Relaxed structures from a DFT study of interstitial Mo in Te (P3121)

They can include metastable forms and reference structures, such as a clean host or a free molecule. Learned potentials proposed many of the starting structures, and made any amorphous part.

A periodic cell (MoTe117, charge +3, atomic moments summing to 0.9 μB), relaxed in r2SCAN+rVV10:
118
Lattice="11.1806 11.6192 5.9455 -11.1806 11.6192 -5.9455 -6.7084 11.6192 11.8911" pbc="T T T"
Te -9.844 11.692 -3.985
Te -5.112 8.682 -1.956
Te -5.137 16.459 -1.949
Te -9.739 16.552 -1.776
Te -7.488 12.659 -1.741
Te -5.11 6.643 0.041
Te -0.595 6.707 -0.014
Te -2.849 10.533 0.033
Te -0.647 14.405 -0.001
Te -11.727 18.275 -0.025
Te -7.318 18.307 0.032
Te -2.861 18.345 0.007
Te -0.483 22.271 -0.018
Te -7.37 10.523 0.112
Te -5.114 14.416 0.055
Te -9.637 14.455 0.127
Te 3.354 3.911 1.937
Te -1.148 3.879 2.036
Te -3.32 7.717 2.002
Te 1.191 7.717 1.972
Te -5.557 11.589 2.042
Te -1.042 11.566 2
Te 3.406 11.584 2.013
Te -12.294 15.475 2.029
Te -3.301 15.479 1.979
Te 1.135 15.467 1.969
Te 3.387 19.201 2.029
Te -14.456 19.321 1.989
Te -9.931 19.323 1.994
Te -5.51 19.353 1.994
Te -1.066 19.369 1.986
Te -3.267 23.234 1.982
Te -7.78 15.481 2.054
Te -0.594 8.772 3.925
Te -0.649 16.531 3.94
Te -5.089 16.557 3.933
Te -2.845 20.458 3.918
Te -5.073 24.269 3.948
Te -0.582 24.326 3.948
Te -2.915 4.916 4.009
Te -5.094 8.753 3.985
Te 3.855 8.76 3.989
Te -7.354 12.628 4.001
Te -2.839 12.633 3.964
Te 1.611 12.628 3.985
Te 6.09 12.642 3.977
Te -9.578 16.503 4.018
Te 3.81 16.475 3.989
Te -11.755 20.327 3.966
Te 1.625 20.339 3.971
Te -7.329 20.39 3.962
Te -2.81 10.585 5.95
Te -5.102 14.483 5.904
Te -0.639 14.45 5.916
Te -7.344 18.329 5.944
Te -2.881 18.365 5.936
Te -5.083 22.218 5.937
Te -0.587 22.259 5.908
Te -7.328 26.053 5.93
Te 1.591 10.559 5.984
Te 6.12 10.567 5.957
Te -9.595 14.414 5.982
Te 3.836 14.411 5.971
Te 8.321 14.443 5.959
Te -11.798 18.286 5.959
Te 1.568 18.286 5.95
Te -9.58 22.192 5.974
Te -2.881 26.056 5.974
Te -13.966 22.127 6.106
Mo -14.035 24.83 6.209
Te -5.615 11.569 7.84
Te -3.281 15.669 7.796
Te -1.022 11.638 7.905
Te 3.45 11.554 7.926
Te -7.802 15.489 7.93
Te 1.133 15.523 7.886
Te 5.616 15.49 7.929
Te -10.022 19.337 7.941
Te 3.366 19.319 7.942
Te -5.564 19.435 7.913
Te -1.081 19.395 7.925
Te -7.787 23.223 7.95
Te -3.304 23.247 7.932
Te -5.574 27.075 7.916
Te 1.152 23.238 7.959
Te -10.021 27.098 8.013
Te -12.4 23.387 8.072
Te -3.105 12.871 9.551
Te -5.057 16.789 9.725
Te -0.675 16.682 9.774
Te 1.666 12.579 9.889
Te -7.288 12.686 9.874
Te -9.57 16.509 9.918
Te 3.831 16.518 9.916
Te -7.359 20.425 9.926
Te 1.572 20.368 9.907
Te -2.858 20.464 9.925
Te -5.095 24.268 9.918
Te -0.651 24.277 9.937
Te -7.439 28.08 9.872
Te -5.026 32.031 9.944
Te -9.534 24.235 9.969
Te -2.902 28.132 9.955
Te -0.491 14.447 11.696
Te -5.152 14.684 11.794
Te 1.594 18.317 11.908
Te 6.103 18.301 11.914
Te -2.821 18.379 11.891
Te 3.771 22.116 11.863
Te -5.081 22.197 11.904
Te -0.64 22.19 11.908
Te -2.879 26.053 11.925
Te -5.115 29.926 11.887
Te 3.376 19.347 13.877
Te -1.058 19.365 13.901
Te 1.15 23.218 13.888
Te -1.089 27.08 13.904
Te 1.632 20.422 15.876

A periodic cell (MoTe54, charge +2, atomic moments summing to 1.7 μB), relaxed in r2SCAN+rVV10:
55
Lattice="-13.4167 0 0 -6.7084 -11.6192 0 -6.7084 3.8731 11.8911" pbc="T T T"
Te -18.458 -8.877 0.037
Te -9.539 -8.764 0.002
Te -14.029 -1.101 -0.001
Te -9.579 -1.071 0
Te -5.061 -0.995 0.018
Te -16.243 -4.979 0.064
Te -7.379 -4.829 0.077
Te -9.86 -3.911 1.852
Te -12.171 0.026 1.927
Te -16.622 -7.782 1.991
Te -12.246 -7.783 1.965
Te -7.702 -7.767 1.982
Te -14.387 -3.893 1.989
Te -5.457 -3.805 2.004
Te -7.813 -0.018 2.022
Te -3.267 0.035 1.98
Te -11.671 -2.747 3.708
Te -14.022 -6.757 3.912
Te -9.453 -6.731 3.936
Te -18.366 -6.602 3.941
Te -16.136 -2.815 3.947
Te -9.612 1.009 3.929
Te -5.054 1.032 3.932
Te -13.899 1.105 3.905
Te -7.259 -2.88 3.953
Te -11.765 -4.752 5.812
Te -14.074 -8.856 5.944
Te -22.941 -8.832 5.929
Te -18.396 -8.689 5.939
Te -20.591 -5.008 5.925
Te -16.178 -4.905 5.895
Te -18.505 -1.088 5.932
Te -9.72 -1.301 5.965
Te -14.092 -0.936 6.033
Mo -12.093 -2.482 7.455
Te -21.169 -7.762 7.931
Te -12.276 -7.776 7.889
Te -9.886 -4.007 7.861
Te -18.883 -3.857 7.928
Te -7.95 -0.086 7.927
Te -16.783 0.016 7.937
Te -16.63 -7.696 7.955
Te -12.336 0.243 8.029
Te -14.426 -3.888 8.075
Te -18.575 1.046 9.844
Te -22.954 -6.701 9.856
Te -13.961 -6.75 9.908
Te -18.434 -6.644 9.884
Te -20.702 -2.866 9.859
Te -9.591 1.004 9.909
Te -16.272 -2.693 10.011
Te -14.201 1.196 10.044
Te -11.812 -2.597 10.125
Te -18.459 -1.11 11.792
Te -20.722 -4.984 11.889

A periodic cell (MoTe54), relaxed in r2SCAN+rVV10:
55
Lattice="-13.4167 0 0 -6.7084 -11.6192 0 -6.7084 3.8731 11.8911" pbc="T T T"
Te -18.489 -8.804 0.025
Te -9.543 -8.751 0.034
Te -7.246 -5.004 0.048
Te -2.902 -4.886 0.045
Te -5.082 -0.992 0.035
Te -0.624 -1.036 0.035
Te -11.776 -4.984 0.115
Te -9.602 -1.184 0.1
Te -14.051 -8.99 0.199
Te -16.661 -7.694 1.96
Te -7.726 -7.732 2.03
Te -14.511 -3.82 2.018
Te -5.466 -3.821 2.002
Te -12.191 0.004 2.005
Te -7.82 -0.018 1.988
Te -3.318 0.085 2.013
Te -12.251 -7.726 2.068
Te -10.016 -3.948 2.06
Te -9.666 -6.744 3.91
Te -18.451 -6.648 3.881
Te -7.304 -2.659 3.864
Te -9.601 1.137 3.919
Te -5.153 1.074 3.938
Te -14.094 -6.696 4
Te -11.795 -2.896 3.991
Te -16.244 -2.754 3.977
Te -13.977 1.058 3.957
Te -7.312 -5.09 5.635
Te -9.766 -8.899 5.864
Te -11.916 -5.096 5.907
Te -9.557 -0.957 5.923
Te -14.132 -8.82 5.987
Te -18.526 -8.741 5.967
Te -16.287 -4.851 5.995
Te -5.148 -1.082 5.972
Te -14.001 -1.037 5.979
Te -10.01 -3.685 7.712
Te -21.303 -7.801 7.888
Te -12.261 -7.707 7.949
Te -16.771 0.078 7.934
Te -16.771 -7.651 7.965
Te -14.401 -3.821 7.979
Te -18.831 -3.697 8.008
Te -12.206 0.053 7.964
Te -7.789 0.074 7.975
Mo -21.235 -5.052 8.146
Te -22.939 -6.55 9.806
Te -14.005 -6.677 9.918
Te -18.537 -6.585 9.918
Te -11.737 -2.855 9.918
Te -18.461 1.068 9.934
Te -9.556 1.109 9.902
Te -20.744 -2.987 9.95
Te -16.079 -2.749 9.956
Te -13.954 0.979 9.962

A periodic cell (MoTe117), relaxed in r2SCAN+rVV10:
118
Lattice="11.1806 11.6192 5.9455 -11.1806 11.6192 -5.9455 -6.7084 11.6192 11.8911" pbc="T T T"
Te -10.054 11.537 -4.025
Te -5.227 16.456 -2.06
Te -5.054 8.759 -1.982
Te -7.373 12.579 -2.028
Te -9.603 16.462 -2.029
Te -2.704 18.083 -0.257
Te -9.604 14.394 -0.066
Te -5.286 14.363 -0.145
Te -7.424 18.251 -0.121
Te -0.694 22.143 -0.073
Te -5.054 6.687 0.01
Te -0.623 6.7 -0.007
Te -7.326 10.522 -0.003
Te -2.849 10.569 0.006
Te -0.635 14.474 0.004
Te -11.773 18.308 -0.013
Te -5.46 19.518 1.75
Te -3.503 15.396 1.931
Te -7.816 15.489 1.911
Te -9.954 19.355 1.942
Te -1.038 19.427 1.881
Te -1.05 3.822 1.952
Te 3.391 3.789 1.954
Te -3.271 7.725 1.989
Te 1.175 7.725 1.972
Te -5.541 11.607 1.961
Te -1.068 11.611 1.991
Te 3.414 11.646 1.977
Te -12.216 15.466 1.953
Te 1.097 15.545 1.991
Te -14.452 19.372 1.967
Te 3.493 19.361 1.968
Te -3.312 23.192 1.976
Mo -3.375 18.113 2.316
Te -2.819 4.866 3.943
Te 3.832 8.754 3.926
Te -7.311 12.669 3.941
Te 1.622 12.688 3.949
Te 6.101 12.743 3.893
Te -9.545 16.564 3.918
Te -5.161 16.595 3.905
Te -11.742 20.403 3.929
Te -7.278 20.394 3.948
Te -0.641 24.185 3.929
Te -5.063 8.774 3.962
Te -0.601 8.768 3.955
Te -2.824 12.607 4.013
Te -0.696 16.611 3.967
Te 3.869 16.555 3.952
Te 1.714 20.405 3.96
Te -5.081 24.249 3.956
Te -2.814 20.151 4.082
Te -7.326 10.577 5.921
Te 1.628 10.597 5.924
Te 6.092 10.66 5.868
Te 8.33 14.427 5.91
Te -9.532 14.498 5.912
Te 3.871 14.462 5.929
Te -11.751 18.33 5.918
Te -14.018 22.136 5.94
Te -9.536 22.167 5.941
Te -7.295 26.047 5.938
Te -2.803 26.02 5.913
Te -2.819 10.543 5.975
Te -5.018 14.402 6.038
Te -0.599 14.487 5.952
Te 1.668 18.349 5.954
Te -7.275 18.361 5.954
Te -5.133 22.203 5.969
Te -0.57 22.169 5.964
Te -2.807 18.206 6.193
Te -5.553 11.604 7.914
Te -1.029 11.607 7.936
Te 3.422 11.618 7.901
Te -7.742 15.503 7.897
Te 1.183 15.487 7.927
Te 5.674 15.466 7.91
Te -9.967 19.352 7.918
Te 3.461 19.35 7.931
Te -12.239 23.18 7.914
Te -7.753 23.226 7.923
Te -3.317 23.212 7.932
Te 1.194 23.231 7.936
Te -5.429 27.044 7.863
Te -10.031 27.08 7.916
Te -3.29 15.4 7.994
Te -5.51 19.374 7.967
Te -1.036 19.338 8.061
Te -7.196 28.089 9.826
Te -2.842 12.613 9.913
Te 1.64 12.634 9.897
Te -7.35 12.669 9.866
Te -9.538 16.523 9.884
Te -5.109 16.486 9.937
Te -0.596 16.499 9.932
Te 3.9 16.502 9.905
Te -7.33 20.42 9.922
Te 1.665 20.397 9.919
Te -9.566 24.254 9.901
Te -5.079 24.272 9.914
Te -0.603 24.284 9.894
Te -2.818 28.161 9.882
Te -5.065 32.031 9.894
Te -2.865 20.402 9.982
Te -5.129 14.369 11.87
Te -0.604 14.398 11.882
Te -2.854 18.286 11.919
Te 1.642 18.318 11.895
Te 6.115 18.321 11.893
Te -5.085 22.204 11.906
Te -0.593 22.228 11.885
Te -2.858 26.112 11.887
Te -4.992 29.947 11.878
Te 1.199 23.286 13.847
Te -1.064 27.161 13.846
Te -1.058 19.351 13.868
Te 3.388 19.39 13.874
Te 1.574 20.465 15.805

A periodic cell (MoTe54), relaxed in r2SCAN+rVV10:
55
Lattice="-13.4167 0 0 -6.7084 -11.6192 0 -6.7084 3.8731 11.8911" pbc="T T T"
Te -18.539 -8.896 0.043
Te -14.024 -8.837 0.045
Te -16.276 -4.987 0.049
Te -11.767 -4.819 0.114
Te -12.074 -0.101 1.848
Te -5.584 -3.801 1.922
Te -12.253 -7.694 2.014
Te -7.832 -7.681 1.98
Te -16.797 -7.644 1.952
Te -14.603 -3.868 2.044
Te -9.915 -3.751 2.033
Te -3.439 -0.003 1.966
Te -7.874 0.026 2.069
Te -18.569 -6.615 3.8
Te -9.543 -6.625 3.943
Te -16.518 -2.893 3.893
Te -7.339 -2.735 3.892
Te -13.809 0.889 3.89
Te -14.017 -6.683 3.982
Te -11.879 -2.605 4.017
Te -5.104 1.084 3.953
Te -9.639 1.244 4.032
Mo -11.571 -0.225 5.598
Te -14.144 -1.189 5.801
Te -9.548 -8.78 5.934
Te -16.416 -4.997 5.905
Te -7.329 -4.903 5.937
Te -18.492 -8.945 6.021
Te -14.001 -8.813 6.013
Te -11.801 -4.903 6.049
Te -5.105 -1.013 5.979
Te -9.288 -1.3 6.145
Te -21.165 -7.751 7.914
Te -18.952 -3.856 7.934
Te -14.586 -3.892 7.897
Te -16.702 -7.792 7.996
Te -12.165 -7.728 7.957
Te -9.999 -3.939 7.985
Te -16.651 0.054 7.951
Te -7.521 0.074 8.082
Te -11.804 -0.104 8.172
Te -14.053 1.064 9.823
Te -22.898 -6.692 9.896
Te -18.504 -6.731 9.889
Te -13.98 -6.719 9.892
Te -11.785 -2.878 9.923
Te -20.66 -2.838 9.935
Te -16.323 -2.818 9.879
Te -18.394 1.16 9.933
Te -9.317 1.133 9.979
Te -16.348 -4.911 11.884
Te -14.149 -1.001 11.857
Te -20.731 2.744 11.857
Te -11.947 2.729 11.89
Te -16.241 2.767 11.883

A periodic cell (MoTe117, charge -2), relaxed in r2SCAN+rVV10:
118
Lattice="11.1806 11.6192 5.9455 -11.1806 11.6192 -5.9455 -6.7084 11.6192 11.8911" pbc="T T T"
Te -10.016 11.606 -3.95
Te -9.571 16.528 -1.976
Te -5.043 16.471 -1.983
Te -7.36 12.684 -1.938
Te -5.081 8.738 -1.836
Te -7.158 18.203 -0.079
Te -0.587 6.661 0.027
Te -5.059 14.398 0.038
Te -0.589 14.441 -0.017
Te -9.535 14.481 0.036
Te -2.731 18.203 -0.02
Te -11.756 18.304 0.044
Te -0.61 22.153 0.024
Te -5.073 6.626 0.097
Te -2.84 10.518 0.059
Te -7.364 10.611 0.074
Te -9.733 19.735 1.664
Te -5.355 19.22 1.843
Te 1.179 15.568 1.927
Te -1.074 3.803 2.033
Te 3.406 3.839 1.982
Te -3.284 7.684 2.047
Te 1.181 7.712 1.997
Te -1.073 11.617 2.008
Te 3.434 11.63 1.952
Te -3.307 15.431 2.003
Te -7.766 15.563 1.992
Te -14.362 19.346 1.952
Te -1.048 19.325 1.979
Te 3.402 19.386 2.001
Te -3.272 23.144 2.035
Te -5.615 11.637 2.056
Te -12.147 15.535 2.05
Te 1.646 12.83 3.849
Te -11.926 20.558 3.844
Te -7.127 20.563 3.758
Te 3.932 8.711 3.929
Te 3.924 16.518 3.906
Te -0.593 16.562 3.93
Te -9.601 16.79 3.911
Te -5.086 8.751 3.99
Te -0.594 8.753 3.988
Te 6.106 12.539 3.988
Te -2.877 12.697 3.953
Te -5.132 16.525 3.983
Te -2.845 20.32 3.961
Te 1.624 20.403 3.995
Te -5.07 24.204 3.997
Te -0.633 24.245 4.012
Te -2.856 4.862 4.053
Te -7.452 12.701 4.058
Mo -9.447 19.488 4.25
Te 1.647 10.777 5.812
Te 3.881 14.436 5.898
Te -0.591 14.474 5.929
Te -11.573 18.547 5.95
Te -9.696 21.925 5.869
Te 6.127 10.479 5.979
Te -2.852 10.614 5.957
Te 8.331 14.339 6.031
Te -5.13 14.435 5.955
Te -7.595 18.113 5.979
Te -2.869 18.248 5.978
Te 1.648 18.298 5.955
Te -5.062 22.121 6.017
Te -0.586 22.16 5.982
Te -14.192 22.287 5.992
Te -7.295 25.963 5.953
Te -2.803 26.045 6.01
Te -9.671 14.149 6.099
Te -5.576 11.6 7.935
Te -1.12 11.742 7.91
Te 3.43 11.685 7.875
Te 1.211 15.44 7.928
Te 5.651 15.408 7.937
Te -3.334 15.476 7.925
Te -5.629 19.321 7.895
Te -1.056 19.277 7.94
Te -7.789 23.078 7.909
Te -9.959 26.991 7.909
Te -5.481 27.05 7.892
Te -7.899 15.249 7.97
Te 3.429 19.303 7.951
Te -12.354 23.19 7.959
Te -3.286 23.2 7.971
Te 1.166 23.205 7.991
Te -9.921 19.345 8.159
Te 1.623 12.547 9.889
Te -7.369 12.63 9.932
Te -2.941 12.734 9.918
Te -0.587 16.449 9.919
Te 3.856 16.433 9.919
Te -5.119 16.565 9.885
Te -2.813 20.35 9.906
Te 1.628 20.332 9.928
Te -7.271 20.385 9.941
Te -9.523 24.162 9.907
Te -5.11 24.274 9.895
Te -7.292 28.132 9.872
Te -2.805 28.181 9.903
Te -5.033 32.01 9.865
Te -9.58 16.408 9.966
Te -0.612 24.212 9.985
Te -0.6 14.369 11.905
Te -5.108 14.48 11.888
Te 1.662 18.227 11.904
Te -2.845 18.256 11.882
Te 6.104 18.268 11.897
Te -0.642 22.008 11.939
Te -5.072 22.212 11.89
Te 3.841 22.151 11.912
Te -2.821 26.086 11.868
Te -5.046 29.966 11.872
Te -1.021 19.224 13.85
Te 3.46 19.298 13.846
Te -0.983 27.011 13.832
Te 1.147 22.952 13.948
Te 1.638 20.363 15.814

A periodic cell (MoTe54, charge -2), relaxed in r2SCAN+rVV10:
55
Lattice="-13.4167 0 0 -6.7084 -11.6192 0 -6.7084 3.8731 11.8911" pbc="T T T"
Te -9.699 -1.124 0.017
Te -14.129 -8.905 0.101
Te -9.492 -8.795 0.058
Te -5.152 -8.84 0.065
Te -16.281 -5.097 0.135
Te -14.014 -1.126 0.056
Te -12.359 -7.614 1.944
Te -10.046 -3.887 1.92
Te -5.438 -3.727 1.863
Te -16.808 -7.674 2.003
Te -7.623 -7.737 2.001
Te -14.513 -3.803 2.041
Te -12.175 -0.069 1.983
Te -3.252 0.068 1.996
Te -7.735 0.158 1.951
Te -7.226 -2.631 3.749
Te -11.916 -2.867 3.837
Te -9.443 -6.699 3.942
Te -14.144 -6.597 3.919
Te -9.541 1.243 3.868
Te -4.952 1.155 3.943
Te -18.527 -6.593 3.964
Te -16.246 -2.778 4.015
Te -13.864 0.962 4.003
Te -9.491 -1.328 5.56
Te -11.98 -5.041 5.81
Te -14.101 -8.839 5.924
Te -7.288 -4.85 5.92
Te -22.893 -8.762 5.986
Te -16.354 -4.986 5.967
Te -13.88 -1.182 5.976
Te -18.359 -0.883 6.001
Te -18.456 -9.034 6.088
Te -9.97 -4.082 7.775
Te -11.848 -0.045 7.819
Te -12.286 -7.629 7.888
Te -14.469 -3.855 7.929
Te -19.041 -3.734 7.895
Te -7.369 0.281 7.888
Te -21.117 -7.699 7.999
Te -16.716 -7.694 7.959
Mo -9.515 -1.455 8.064
Te -16.424 0.191 8.085
Te -11.6 -2.595 9.713
Te -20.882 -2.625 9.787
Te -9.386 0.849 9.82
Te -18.478 -6.635 9.883
Te -13.962 -6.649 9.903
Te -16.169 -2.817 9.916
Te -22.956 -6.702 9.986
Te -18.253 1.216 9.984
Te -13.997 1.285 9.962
Te -13.943 -0.905 11.79
Te -18.608 -1.066 11.889
Te -11.854 2.809 11.868

A periodic cell (MoTe117, charge -2), relaxed in r2SCAN+rVV10:
118
Lattice="11.1806 11.6192 5.9455 -11.1806 11.6192 -5.9455 -6.7084 11.6192 11.8911" pbc="T T T"
Te -9.994 11.571 -4.047
Te -5.056 8.819 -1.996
Te -7.342 12.631 -2.038
Te -4.977 16.515 -1.981
Te -9.483 16.559 -2.017
Te -5.128 14.417 -0.06
Te -0.475 14.595 -0.072
Te -0.627 22.183 -0.133
Te -5.066 6.73 -0.024
Te -0.572 6.779 0.013
Te -7.296 10.568 -0.049
Te -2.874 10.628 0.041
Te -9.481 14.483 -0.025
Te -11.689 18.346 -0.01
Te -7.246 18.343 -0.008
Te -2.807 18.045 0.263
Mo -1.242 16.441 1.768
Te -12.11 15.515 1.918
Te 1.336 15.5 1.901
Te -3.234 23.229 1.919
Te -0.988 3.886 1.957
Te 3.489 3.891 1.959
Te -3.257 7.768 1.978
Te 1.246 7.798 1.969
Te -5.525 11.619 1.955
Te -1.066 11.615 2.008
Te 3.456 11.66 1.984
Te -7.679 15.52 1.964
Te -14.433 19.283 1.998
Te -5.467 19.325 1.987
Te 3.477 19.328 1.955
Te -9.91 19.395 1.972
Te -1.073 19.281 2.052
Te -3.291 15.082 2.211
Te -2.768 4.945 3.927
Te -7.303 12.68 3.935
Te 1.65 12.731 3.94
Te 6.147 12.747 3.914
Te -9.479 16.567 3.946
Te 3.928 16.572 3.934
Te 1.692 20.374 3.938
Te -7.305 20.494 3.943
Te -5.019 24.314 3.897
Te -0.548 24.27 3.898
Te -5.014 8.812 3.974
Te -0.547 8.807 3.963
Te 3.969 8.82 3.954
Te -11.726 20.397 3.952
Te -2.934 20.447 4.04
Te -2.837 12.509 4.078
Te -5.195 16.576 4.071
Te -0.717 16.706 4.354
Te -7.304 10.587 5.929
Te 1.668 10.601 5.914
Te 6.172 10.587 5.882
Te 3.906 14.486 5.916
Te 8.394 14.485 5.925
Te -11.718 18.328 5.947
Te 1.663 18.298 5.924
Te -13.996 22.159 5.922
Te -0.577 22.215 5.908
Te -5.09 22.268 5.915
Te -7.269 26.106 5.873
Te -2.736 26.098 5.898
Te -2.803 10.418 6.042
Te -0.628 14.354 6.013
Te -9.498 14.477 5.951
Te -5.111 14.481 5.982
Te -7.321 18.456 5.958
Te -9.534 22.255 5.96
Te -3.102 18.466 6.058
Te -5.448 27.141 7.805
Te -0.999 11.543 7.95
Te -5.51 11.608 7.899
Te 3.459 11.627 7.885
Te -7.695 15.537 7.931
Te -3.299 15.5 7.945
Te 1.167 15.476 7.923
Te 5.699 15.52 7.885
Te -9.934 19.409 7.919
Te -1.125 19.393 7.933
Te 3.495 19.39 7.899
Te -5.53 19.488 7.938
Te -12.219 23.229 7.906
Te -3.23 23.246 7.874
Te 1.233 23.26 7.867
Te -9.935 27.112 7.897
Te -7.778 23.285 7.963
Te -7.204 28.253 9.719
Te -7.284 12.717 9.846
Te 3.91 16.586 9.847
Te 1.66 20.445 9.833
Te -0.547 24.376 9.845
Te -2.798 12.616 9.897
Te 1.669 12.684 9.883
Te -0.601 16.538 9.906
Te -9.5 16.59 9.905
Te -5.056 16.589 9.915
Te -9.613 24.32 9.942
Te -4.97 24.287 9.859
Te -2.729 28.132 9.872
Te -5.037 32.002 9.889
Te -2.822 20.448 9.962
Te -7.358 20.503 9.967
Te 1.673 18.396 11.84
Te -2.611 26.048 11.833
Te -5.026 14.493 11.876
Te -0.56 14.453 11.881
Te 6.158 18.316 11.869
Te -2.73 18.392 11.938
Te -5.064 22.257 11.904
Te -0.542 22.314 11.866
Te -5.002 29.867 11.863
Te 3.423 19.457 13.83
Te 1.22 23.419 13.805
Te -0.863 19.479 13.906
Te -0.935 27.159 13.857
Te 1.646 20.499 15.73

A periodic cell (MoTe54, charge -1, atomic moments summing to 0.8 μB), relaxed in r2SCAN+rVV10:
55
Lattice="-13.4167 0 0 -6.7084 -11.6192 0 -6.7084 3.8731 11.8911" pbc="T T T"
Te -14.04 -8.899 0.045
Te -11.727 -4.999 0.04
Te -2.991 -4.901 0.01
Te -5.389 -3.897 1.829
Te -16.658 -7.643 1.918
Te -14.371 -3.843 1.947
Te -7.735 0.101 1.938
Te -7.797 -7.777 1.956
Te -12.183 -7.728 1.956
Te -9.847 -3.867 1.978
Te -12.159 0.031 1.952
Te -3.378 -0.016 1.975
Te -7.226 -2.708 3.666
Te -18.425 -6.584 3.838
Te -9.513 1.19 3.838
Te -9.581 -6.748 3.9
Te -13.948 -6.569 3.897
Te -16.155 -2.872 3.904
Te -11.688 -2.859 3.896
Te -13.975 1.028 3.89
Te -5.13 0.961 3.93
Te -7.244 -4.634 5.839
Te -9.658 -8.908 5.88
Te -18.475 -8.757 5.881
Te -13.997 -8.698 5.872
Te -16.079 -4.978 5.887
Te -11.681 -4.911 5.934
Te -14.01 -1.09 5.896
Te -18.726 -1.414 6.026
Te -9.58 -1.097 5.981
Mo -7.647 -2.527 7.556
Te -21.248 -7.786 7.832
Te -16.764 -7.726 7.91
Te -12.205 -7.723 7.896
Te -14.329 -3.846 7.905
Te -16.864 -0.086 7.871
Te -12.24 -0.002 7.889
Te -18.732 -3.961 8.023
Te -7.884 0.174 7.954
Te -9.879 -3.911 8.103
Te -18.56 -6.632 9.831
Te -16.167 -2.817 9.841
Te -14.098 1.043 9.802
Te -22.934 -6.744 9.853
Te -13.96 -6.675 9.864
Te -11.823 -2.697 9.918
Te -18.5 1.006 9.864
Te -9.72 1.165 9.975
Te -20.659 -2.573 10.134
Te -14.065 -1.097 11.742
Te -16.259 -4.975 11.863
Te -11.764 -4.866 11.865
Te -20.702 2.834 11.886
Te -16.287 2.771 11.872
Te -11.873 2.786 11.89

A periodic cell (MoTe54, charge -1, atomic moments summing to 0.8 μB), relaxed in r2SCAN+rVV10:
55
Lattice="-13.4167 0 0 -6.7084 -11.6192 0 -6.7084 3.8731 11.8911" pbc="T T T"
Te -9.54 -8.936 0.048
Te -14.254 -8.803 0.042
Te -7.373 -5.104 0.046
Te -11.765 -4.984 0.041
Te -2.9 -4.996 0.011
Te -9.613 -1.031 0
Te -5.143 -1.285 0.102
Te -16.617 -7.731 1.892
Te -7.782 0.106 1.917
Te -12.144 -7.762 1.973
Te -7.662 -7.803 2.041
Te -14.474 -3.904 1.991
Te -9.926 -3.863 1.998
Te -5.532 -3.845 2.007
Te -12.296 -0.033 1.981
Te -3.314 -0.041 1.976
Te -18.409 -6.561 3.772
Te -9.526 1.133 3.85
Te -13.92 -6.753 3.917
Te -16.223 -2.893 3.945
Te -11.747 -2.866 3.925
Te -7.297 -2.72 3.862
Te -14.072 0.988 3.93
Te -5.062 1.142 3.908
Te -9.477 -6.794 3.971
Te -13.883 -8.858 5.893
Te -18.452 -8.593 5.916
Te -16.349 -5.099 5.942
Te -11.788 -4.988 5.934
Te -14.074 -1.144 5.941
Te -9.54 -1.04 5.899
Te -5.098 -1.018 5.867
Te -22.937 -8.858 6.001
Te -20.776 -5.09 6.121
Mo -19.017 -6.595 7.675
Te -16.554 -7.8 7.948
Te -12.146 -7.753 7.942
Te -14.526 -3.945 7.92
Te -9.992 -3.928 7.935
Te -12.269 -0.06 7.909
Te -16.722 -0.044 7.918
Te -7.781 -0.03 7.911
Te -19.036 -3.826 8.01
Te -21.159 -7.948 8.22
Te -14.019 -6.742 9.864
Te -16.225 -2.904 9.908
Te -11.846 -2.861 9.863
Te -14.01 0.876 9.934
Te -18.457 1.003 9.898
Te -9.545 1.016 9.864
Te -23.12 -6.59 9.958
Te -20.866 -2.781 9.99
Te -18.52 -6.55 10.251
Te -11.888 -4.981 11.791
Te -20.759 2.729 11.886

A periodic cell (MoTe54, charge -1, atomic moments summing to 0.8 μB), relaxed in r2SCAN+rVV10:
55
Lattice="-13.4167 0 0 -6.7084 -11.6192 0 -6.7084 3.8731 11.8911" pbc="T T T"
Te -18.458 -8.892 0.032
Te -14.08 -8.81 0.004
Te -16.236 -4.907 0.027
Te -11.782 -4.922 0.007
Te -9.54 -1.051 0.008
Te -13.987 -1.047 0.01
Te -9.552 -8.919 0.103
Te -7.427 -5.074 0.072
Te -5.144 -1.249 0.123
Te -5.606 -3.863 1.919
Te -7.808 -7.864 2.027
Te -16.677 -7.699 1.973
Te -12.271 -7.735 1.981
Te -9.925 -3.887 1.972
Te -14.474 -3.814 2.007
Te -3.303 -0.063 2.017
Te -12.197 0.011 2.011
Te -7.716 0.06 1.96
Te -18.497 -6.472 3.795
Te -14.234 0.982 3.82
Te -9.577 -6.766 3.94
Te -14.006 -6.666 3.945
Te -16.331 -2.794 3.904
Te -11.735 -2.807 3.923
Te -7.369 -2.701 3.871
Te -9.539 1.133 3.902
Te -5.149 1.012 3.971
Te -18.63 -8.908 5.518
Te -14.208 -1.128 5.842
Te -9.689 -8.962 5.867
Te -16.311 -4.952 5.95
Te -11.762 -4.908 5.948
Te -7.326 -4.803 5.87
Te -9.556 -0.999 5.941
Te -14.031 -8.777 5.958
Te -5.158 -1.089 5.958
Te -21.216 -7.502 7.661
Te -12.308 0.017 7.845
Te -16.575 -7.623 7.943
Te -18.954 -3.802 7.933
Te -14.527 -3.789 7.913
Te -9.988 -3.816 7.947
Te -16.67 0.054 7.919
Te -12.148 -7.712 7.955
Te -7.783 0.076 7.953
Mo -19.02 -8.838 8.074
Te -13.973 1.25 9.717
Te -18.471 -6.837 9.903
Te -22.937 -6.72 9.903
Te -13.841 -6.658 9.935
Te -11.737 -2.887 9.95
Te -20.719 -2.793 9.876
Te -16.222 -2.807 9.908
Te -18.448 1.052 9.885
Te -9.545 1.113 9.93
